Hf3Ta3Al2C4 (P-3m1)

This crystal was built from Zr3Ta3Al2C4 (P-3m1; itself made from Ta3AlC2 by substitution) by replacing Zr by Hf.

The geometry is from PBEsol (Quantum ESPRESSO, 50 Ry cutoff) under symmetry constraints. Values from the machine-learned potential PET-OMAD-S and r2SCAN+rVV10 (VASP) follow a separate relaxation.

Computing times, on virtual CPUs of a shared server
Method | k-points | One run
PBEsol (Quantum ESPRESSO) | 11×11×2 | 4.1 min on 8 CPUs
r2SCAN+rVV10 (VASP) | 11×11×2 | not given
PET-OMAD-S | n/a | under 1 s on 1 CPU
One run is the wall time to compute the 12-atom cell from scratch, at fixed geometry with those k-points, plus any analysis of its bands, orbitals and charges, which differs between methods.

The density of states is a broadened average over interpolated bands, and can be 20% or more from the value at the Fermi level itself. The formation energy's elemental references include diamond-cubic C.

The crystal is trigonal (P-3m1). Its primitive cell in POSCAR format:
Hf3Ta3Al2C4
1.0
3.1712 0 0
-1.5856 2.7464 0
0 0 19.1709
C Al Hf Ta
4 2 3 3
Direct
0.6667 0.3333 0.4272
0.6667 0.3333 0.0673
0.3333 0.6667 0.5728
0.3333 0.6667 0.9327
0 0 0.2529
0 0 0.7471
0.3333 0.6667 0.1316
0.6667 0.3333 0.8684
0 0 0.5
0.6667 0.3333 0.6329
0.3333 0.6667 0.3671
0 0 0

Method | Formation energy (eV/atom) | Volume per atom (Å³) | Bulk modulus (GPa) | Density of states within 0.4 eV of E_F (states/eV per atom)
PBEsol | −0.763 | 13.91 | n/a | 0.28
PET-OMAD-S | −0.749 | 13.95 | 174 | n/a
r2SCAN+rVV10 | −0.833 | 14.03 | n/a | 0.27

It has no band gap in PBEsol, and the states at the Fermi level are mainly Ta d and Hf d.

At 0 K, PET-OMAD-S finds no imaginary vibration in a supercell of 48 atoms.